Crystal record: V6AlSn (P-3)

V6AlSn was built from V6AlSn (Pm-3) by rearranging the Al and Sn atoms into a pattern of space group P-3.

r2SCAN: meta-GGA DFT (our DFT code), gave the structure
HSE06: hybrid DFT (our DFT code), at the r2SCAN geometry
PET-MAD-S 1.6: machine-learned potential, relaxed for itself
HSEsol: hybrid DFT (our DFT code), at the r2SCAN geometry

Computing times, on virtual CPUs of a shared AMD EPYC server
Method | k-points | One run
r2SCAN (our DFT code) | 5×5×4 | 2.2 min on 1 CPU
r2SCAN (VASP) | 5×5×4 | not given
MS-PBEl (VASP) | 5×5×4 | not given
r2SCAN+D3(BJ)-ATM (our DFT code) | 5×5×4 | 1.7 min on 1 CPU
HSE06 (our DFT code) | 5×5×4 | 2.7 min on 12 CPUs
HSEsol (our DFT code) | 5×5×4 | 2.3 min on 12 CPUs
PET-MAD-S 1.6 | n/a | under 1 s on 1 CPU
One run is the wall time to compute the 24-atom cell from scratch, at fixed geometry with those k-points, plus any analysis of its bands, orbitals and charges, which differs between methods.

HSE06 tends to make a metal's bands too wide and its moments too large, so a GGA is often nearer to measurement. HSEsol tends to make a metal's bands too wide and its moments too large, so a GGA is often nearer to measurement. HSEsol is HSE06's screened hybrid on PBEsol in place of PBE. The density of states is a broadened average over interpolated bands, and can be 20% or more from the value at the Fermi level itself.

data_V6AlSn
_symmetry_space_group_name_H-M 'P-3'
_symmetry_Int_Tables_number 147
_cell_length_a 6.86
_cell_length_b 6.86
_cell_length_c 8.483
_cell_angle_alpha 90
_cell_angle_beta 90
_cell_angle_gamma 120
loop_
_atom_site_label
_atom_site_fract_x
_atom_site_fract_y
_atom_site_fract_z
Al1 0.3333 0.6667 0.1533
Sn1 0 0 0.5
V1 0.4024 0.3302 0.0787
V2 0.0153 0.2576 0.2383
V3 0.4386 0.1017 0.5951
Sn2 0.6667 0.3333 0.3261
Al2 0 0 0

At 0 K, PBEsol in our DFT code finds no imaginary vibration at the zone centre. In r2SCAN another ordering, of space group P3, lies 3 meV/atom lower.

Property | Method and value
Formation energy (eV/atom) | r2SCAN gives −0.145, PET-MAD-S 1.6 gives −0.149
Volume per atom (Å³) | r2SCAN gives 14.40, PET-MAD-S 1.6 gives 14.44
Bulk modulus (GPa) | PET-MAD-S 1.6 gives 155
Density of states within 0.4 eV of E_F (states/eV per atom) | r2SCAN gives 1.22, HSE06 gives 0.87, HSEsol gives 0.87

It has no band gap in r2SCAN, and the states at the Fermi level are mainly V d. It has none in HSE06 or HSEsol either.